Relaxed structures: CeAsSb

In CeAsSb, every Ce atom was replaced by Sc, La or Lu. Each began in the structure of CeAsSb, and the atoms and the lattice relaxed within its symmetry.

CeAsSb (P4/nmm), relaxed in r2SCAN (VASP):
{"group": "P4/nmm", "origin": 2, "cell": {"a": 4.198, "c": 8.691}, "sites": [["As", "2c", 0.25, 0.25, 0.3586], ["Ce", "2c", 0.25, 0.25, 0.6945], ["Sb", "2a", 0.25, 0.75, 0]]}

CeAsSb (P4/nmm), relaxed in TM (VASP):
{"group": "P4/nmm", "origin": 2, "cell": {"a": 4.175, "c": 8.421}, "sites": [["As", "2c", 0.25, 0.25, 0.3504], ["Ce", "2c", 0.25, 0.25, 0.6959], ["Sb", "2a", 0.25, 0.75, 0]]}

CeAsSb (P4/nmm), relaxed in HSE06 (our DFT code):
{"group": "P4/nmm", "origin": 2, "cell": {"a": 4.166, "c": 8.525}, "sites": [["As", "2c", 0.25, 0.25, 0.3573], ["Ce", "2c", 0.25, 0.25, 0.6972], ["Sb", "2a", 0.25, 0.75, 0]]}

CeAsSb (P4/nmm), relaxed in HSE12s+SOC (our DFT code):
{"group": "P4/nmm", "origin": 2, "cell": {"a": 4.154, "c": 8.526}, "sites": [["As", "2c", 0.25, 0.25, 0.3586], ["Ce", "2c", 0.25, 0.25, 0.6981], ["Sb", "2a", 0.25, 0.75, 0]]}

ScAsSb (P4/nmm), unstable to distortion according to a learned potential, relaxed in r2SCAN (VASP):
{"group": "P4/nmm", "origin": 2, "cell": {"a": 4.085, "c": 8.199}, "sites": [["As", "2c", 0.25, 0.25, 0.3513], ["Sb", "2a", 0.25, 0.75, 0], ["Sc", "2c", 0.25, 0.25, 0.6798]]}

ScAsSb (P4/nmm), unstable to distortion according to a learned potential, relaxed in TM (VASP):
{"group": "P4/nmm", "origin": 2, "cell": {"a": 4.079, "c": 7.868}, "sites": [["As", "2c", 0.25, 0.25, 0.3419], ["Sb", "2a", 0.25, 0.75, 0], ["Sc", "2c", 0.25, 0.25, 0.6851]]}

ScAsSb (P4/nmm), unstable to distortion according to a learned potential, relaxed in HSE12s+SOC (our DFT code):
{"group": "P4/nmm", "origin": 2, "cell": {"a": 4.059, "c": 8.262}, "sites": [["As", "2c", 0.25, 0.25, 0.3501], ["Sb", "2a", 0.25, 0.75, 0], ["Sc", "2c", 0.25, 0.25, 0.6747]]}

LaAsSb (P4/nmm), relaxed in PBEsol (our DFT code):
{"group": "P4/nmm", "origin": 2, "cell": {"a": 4.339, "c": 8.369}, "sites": [["As", "2c", 0.25, 0.25, 0.3287], ["La", "2c", 0.25, 0.25, 0.6855], ["Sb", "2a", 0.25, 0.75, 0]]}

LaAsSb (P4/nmm), relaxed in r2SCAN (VASP):
{"group": "P4/nmm", "origin": 2, "cell": {"a": 4.367, "c": 8.708}, "sites": [["As", "2c", 0.25, 0.25, 0.3393], ["La", "2c", 0.25, 0.25, 0.6866], ["Sb", "2a", 0.25, 0.75, 0]]}

LaAsSb (P4/nmm), relaxed in TM (VASP):
{"group": "P4/nmm", "origin": 2, "cell": {"a": 4.35, "c": 8.369}, "sites": [["As", "2c", 0.25, 0.25, 0.3261], ["La", "2c", 0.25, 0.25, 0.6858], ["Sb", "2a", 0.25, 0.75, 0]]}

LaAsSb (P4/nmm), relaxed in HSE12s+SOC (our DFT code):
{"group": "P4/nmm", "origin": 2, "cell": {"a": 4.387, "c": 8.445}, "sites": [["As", "2c", 0.25, 0.25, 0.3274], ["La", "2c", 0.25, 0.25, 0.6858], ["Sb", "2a", 0.25, 0.75, 0]]}

LuAsSb (P4/nmm), unstable to distortion according to a learned potential, relaxed in r2SCAN (VASP):
{"group": "P4/nmm", "origin": 2, "cell": {"a": 4.136, "c": 8.472}, "sites": [["As", "2c", 0.25, 0.25, 0.3509], ["Lu", "2c", 0.25, 0.25, 0.6832], ["Sb", "2a", 0.25, 0.75, 0]]}

LuAsSb (P4/nmm), unstable to distortion according to a learned potential, relaxed in HSE06 (our DFT code):
{"group": "P4/nmm", "origin": 2, "cell": {"a": 4.142, "c": 8.424}, "sites": [["As", "2c", 0.25, 0.25, 0.3456], ["Lu", "2c", 0.25, 0.25, 0.6795], ["Sb", "2a", 0.25, 0.75, 0]]}

LuAsSb (P4/nmm), unstable to distortion according to a learned potential, relaxed in HSE12s+SOC (our DFT code):
{"group": "P4/nmm", "origin": 2, "cell": {"a": 4.137, "c": 8.474}, "sites": [["As", "2c", 0.25, 0.25, 0.3464], ["Lu", "2c", 0.25, 0.25, 0.6794], ["Sb", "2a", 0.25, 0.75, 0]]}

LuAsSb (P4/nmm), held on the lattice of CeAsSb, relaxed in PBEsol (our DFT code):
{"group": "P4/nmm", "origin": 2, "cell": {"a": 4.174, "c": 8.416}, "sites": [["As", "2c", 0.25, 0.25, 0.3468], ["Lu", "2c", 0.25, 0.25, 0.6825], ["Sb", "2a", 0.25, 0.75, 0]]}

LuAsSb (P4/nmm), held on the lattice of CeAsSb, relaxed in r2SCAN (VASP):
{"group": "P4/nmm", "origin": 2, "cell": {"a": 4.199, "c": 8.689}, "sites": [["As", "2c", 0.25, 0.25, 0.3525], ["Lu", "2c", 0.25, 0.25, 0.6785], ["Sb", "2a", 0.25, 0.75, 0]]}

LuAsSb (P4/nmm), held on the lattice of CeAsSb, relaxed in HSE12s+SOC (our DFT code):
{"group": "P4/nmm", "origin": 2, "cell": {"a": 4.155, "c": 8.522}, "sites": [["As", "2c", 0.25, 0.25, 0.3467], ["Lu", "2c", 0.25, 0.25, 0.6784], ["Sb", "2a", 0.25, 0.75, 0]]}
